Crystal record: Y2Ti2Ga2B (C2/m)

This crystal was built from Y2Mn2Ga2C (C2/m) by replacing C by B, then replacing Mn by Ti.

We optimised the atoms and lattice with plane-wave r2SCAN in our DFT code, keeping the symmetry. For comparison we relaxed it with the hybrid HSE06 (our DFT code), PBEsol (our DFT code) and the machine-learned potential MACE-MPA-0.

Computing times, on virtual CPUs of a shared AMD EPYC server
Method | k-points | One run
r2SCAN (our DFT code) | 11×11×6 | 2.3 min on 1 CPU
PBEsol (our DFT code) | 11×11×6 | 90 s on 1 CPU
r2SCAN+rVV10 (our DFT code) | 11×11×6 | 98 s on 1 CPU
TASK (VASP) | 11×11×6 | not given
HSE06 (our DFT code) | 9×9×5 | 49 s on 8 CPUs
MACE-MPA-0 | n/a | under 1 s on 1 CPU
One run is the wall time to compute the 7-atom cell from scratch, at fixed geometry with those k-points, plus any analysis of its bands, orbitals and charges, which differs between methods.

HSE06 tends to make a metal's bands too wide and its moments too large, so a GGA is often nearer to measurement. The density of states is a broadened average over interpolated bands, and can be 20% or more from the value at the Fermi level itself.

The crystal is monoclinic (C2/m). Its primitive cell in extended XYZ format, in Å:
7
Lattice="-1.9291 -3.2696 5.0325 1.9291 -3.2696 5.0325 0 7.5101 -0.4294" pbc="T T T"
B 0 0 0
Ti 0 -0.713 1.997
Ti 0 1.683 7.639
Ga 0 4.121 1.026
Ga 0 -3.15 8.609
Y 0 2.487 4.093
Y 0 -1.516 5.542

At 0 K, PBEsol finds no imaginary vibration at the zone centre.

Property | Method and value
Formation energy (eV/atom) | r2SCAN gives −0.418, HSE06 gives −0.400, PBEsol gives −0.346, MACE-MPA-0 gives −0.333
Volume per atom (Å³) | r2SCAN gives 20.06, HSE06 gives 20.03, PBEsol gives 19.44, MACE-MPA-0 gives 20.04
Bulk modulus (GPa) | r2SCAN gives 86, PBEsol gives 86, MACE-MPA-0 gives 57
Density of states within 0.4 eV of E_F (states/eV per atom) | r2SCAN gives 0.80, HSE06 gives 0.50, PBEsol gives 0.98
Shear modulus (GPa) | r2SCAN gives 46, PBEsol gives 39, MACE-MPA-0 gives 27
Debye temperature from elasticity (K) | r2SCAN gives 370, PBEsol gives 341, MACE-MPA-0 gives 283

It has no band gap in r2SCAN. It has none in HSE06 either.